Crystal record: Ba2TcO4 (I4/mmm)

This crystal was derived from Sr2TcO4 (I4/mmm) by replacing Sr by Ba.

How was it computed?
We optimised the atoms and lattice with plane-wave r2SCAN in VASP, keeping the symmetry. For comparison we relaxed it with PBEsol (VASP).

Computing times, on virtual CPUs of a shared Intel Xeon server
Method | k-points | One run
r2SCAN (VASP) | 10×10×10 | 5.1 min on 2 CPUs
PBEsol (VASP) | 10×10×10 | 3.8 min on 1 CPU
One run is the wall time to compute the 7-atom cell from scratch, at fixed geometry with those k-points, plus any analysis of its bands, orbitals and charges, which differs between methods.

Optical values are for the mean permittivity over polarisations, from direct transitions, broadened by 0.1 eV or more, and lack excitons, local fields and phonons. They have a k-mesh of their own (16×16×16), which can leave them a few per cent off. Free electrons have Gaussian fillings of 0.2 eV here, and an assumed damping of 0.1 eV. In tests on transparent crystals, the index at 589 nm was typically 11% too high in PBEsol and 6% too high in r2SCAN. In tests on known metals, the reflectance of orange or red light was typically 5 points off, but up to 30 in coloured ones such as copper and gold.

What does the calculation predict?
Property | Method and value
Formation energy (eV/atom) | r2SCAN gives −2.522, PBEsol gives −2.401
Volume per atom (Å³) | r2SCAN gives 15.18, PBEsol gives 14.76
Reflectance at 589 nm (%) | r2SCAN gives 5.7, PBEsol gives 9.4
Refractive index at 589 nm | r2SCAN gives 1.62, PBEsol gives 1.88

It has no band gap in r2SCAN, and the states at the Fermi level are mainly Tc d and O p. The hybrid HSE06 in the program VASP has no result, as it failed a test of convergence. PBEsol+DMFT in the program w2dynamics has no result, as its moments came out too far above those with which the cell was relaxed.

What has been measured?
The measured lattice constant a is 4.011 Å (Wassilopulos, 1965), while r2SCAN gives 3.949 Å. The measured lattice constant c is 13.4 Å (Wassilopulos, 1965), while r2SCAN gives 13.631 Å. The measured volume per atom is 15.4 Å³ (Wassilopulos, 1965), while r2SCAN gives 15.18 Å³.

What is known of its stability?
At 0 K, the machine-learned potential MACE-MPA-0 finds no imaginary vibration in a supercell of 28 atoms.

Where are the atoms?
data_Ba2TcO4
_symmetry_space_group_name_H-M 'I4/mmm'
_symmetry_Int_Tables_number 139
_cell_length_a 3.949
_cell_length_b 3.949
_cell_length_c 13.631
_cell_angle_alpha 90
_cell_angle_beta 90
_cell_angle_gamma 90
loop_
_atom_site_label
_atom_site_fract_x
_atom_site_fract_y
_atom_site_fract_z
O1 0 0.5 0
O2 0 0 0.1543
Ba1 0 0 0.3525
Tc1 0 0 0